Relaxed structures: LiSnS2

Films of LiSnS2 were cut with (10-10) or (11-20) faces. Each has the bulk's composition, and bare surfaces. The in-plane lattice was held at the bulk's, and all atoms relaxed.

LiSnS2 (R-3m), relaxed in r2SCAN:
{"group": "R-3m", "cell": {"a": 3.786, "c": 18.798}, "sites": [["Li", "3a", 0, 0, 0], ["S", "6c", 0, 0, 0.2521], ["Sn", "3b", 0, 0, 0.5]]}

LiSnS2 (R-3m), relaxed in PBEsol:
{"group": "R-3m", "cell": {"a": 3.756, "c": 18.54}, "sites": [["Li", "3a", 0, 0, 0], ["S", "6c", 0, 0, 0.2535], ["Sn", "3b", 0, 0, 0.5]]}

The (10-10) surface of LiSnS2 (R-3m), 8.7 Å film, relaxed in r2SCAN:
32
Lattice="3.7865 0 0 0 18.7974 0 0 0 20.591" pbc="T T F"
S 1.893 2.091 5.791
Sn 1.893 15.135 6.475
S 1.893 11.042 6.82
S 0 16.817 6.959
Li 1.893 6.468 7.066
Sn 0 2.794 7.303
Li 1.893 0.133 7.624
S 0 7.795 7.69
Li 0 12.188 7.733
S 1.893 4.413 8.284
Sn 1.893 9.422 8.519
S 0 1.09 8.966
S 1.893 14.171 8.963
Li 0 6.381 9.828
Sn 0 15.948 9.809
S 0 10.787 9.957
S 1.893 8.011 10.634
Sn 1.893 2.849 10.782
Li 1.893 12.416 10.763
S 0 4.626 11.628
S 1.893 17.707 11.625
Sn 0 9.376 12.072
S 0 14.385 12.307
Li 1.893 6.609 12.858
S 1.893 11.002 12.901
Li 0 18.664 12.967
Sn 1.893 16.003 13.288
Li 0 12.329 13.525
S 1.893 1.98 13.632
S 0 7.756 13.771
Sn 0 3.662 14.116
S 0 16.706 14.8

The (10-10) surface of LiSnS2 (R-3m), 8.7 Å film, relaxed in PBEsol:
32
Lattice="3.7561 0 0 0 18.5389 0 0 0 20.591" pbc="T T F"
S 1.878 1.993 5.874
Sn 1.878 14.899 6.558
S 1.878 11.028 6.862
S 0 16.621 7.017
Li 1.878 6.405 7.088
Sn 0 2.738 7.374
Li 1.878 0.069 7.656
S 0 7.731 7.669
Li 0 12.152 7.869
S 1.878 4.361 8.326
Sn 1.878 9.363 8.525
S 1.878 13.975 9.021
S 0 1.035 9.063
Li 0 6.28 9.766
Sn 0 15.802 9.831
S 0 10.663 9.995
S 1.878 7.876 10.596
Sn 1.878 2.737 10.76
Li 1.878 12.259 10.825
S 1.878 17.504 11.528
S 0 4.564 11.57
Sn 0 9.176 12.066
S 0 14.178 12.265
Li 1.878 6.387 12.722
S 1.878 10.808 12.922
Li 0 18.47 12.935
Sn 1.878 15.801 13.217
Li 0 12.134 13.503
S 1.878 1.918 13.574
S 0 7.511 13.729
Sn 0 3.64 14.033
S 0 16.546 14.717

The (11-20) surface of LiSnS2 (R-3m), 9.4 Å film, relaxed in r2SCAN:
20
Lattice="6.6362 0.0124 0 -2.1721 6.1883 0 0 0 20.5131" pbc="T T F"
Sn 3.318 0.006 6.362
S 1.022 1.668 6.654
S 3.442 4.532 6.654
Li -1.086 3.094 6.821
Li 0 0 8.096
Sn 2.232 3.1 8.228
S 4.346 1.516 8.295
S 0.119 4.685 8.295
Sn 3.318 0.006 10.257
S 1.196 1.746 10.257
Li -1.086 3.094 10.257
S 3.268 4.455 10.257
S 4.346 1.516 12.219
S 0.119 4.685 12.219
Sn 2.232 3.1 12.285
Li 0 0 12.417
Li -1.086 3.094 13.692
S 1.022 1.668 13.859
S 3.442 4.532 13.859
Sn 3.318 0.006 14.151

The (11-20) surface of LiSnS2 (R-3m), 9.4 Å film, relaxed in PBEsol:
20
Lattice="6.5491 0.0004 0 -2.1547 6.1387 0 0 0 20.5131" pbc="T T F"
Sn 3.275 0 6.396
S 0.988 1.635 6.668
S 3.407 4.504 6.668
Li -1.077 3.069 6.813
Li 0 0 8.166
Sn 2.197 3.07 8.241
S 4.311 1.507 8.317
S 0.084 4.632 8.317
Sn 3.275 0 10.257
S 1.154 1.714 10.257
Li -1.077 3.069 10.257
S 3.24 4.425 10.257
S 4.311 1.507 12.196
S 0.084 4.632 12.196
Li 0 0 12.347
Sn 2.197 3.07 12.272
Li -1.077 3.069 13.7
S 0.988 1.635 13.845
S 3.407 4.504 13.845
Sn 3.275 0 14.117
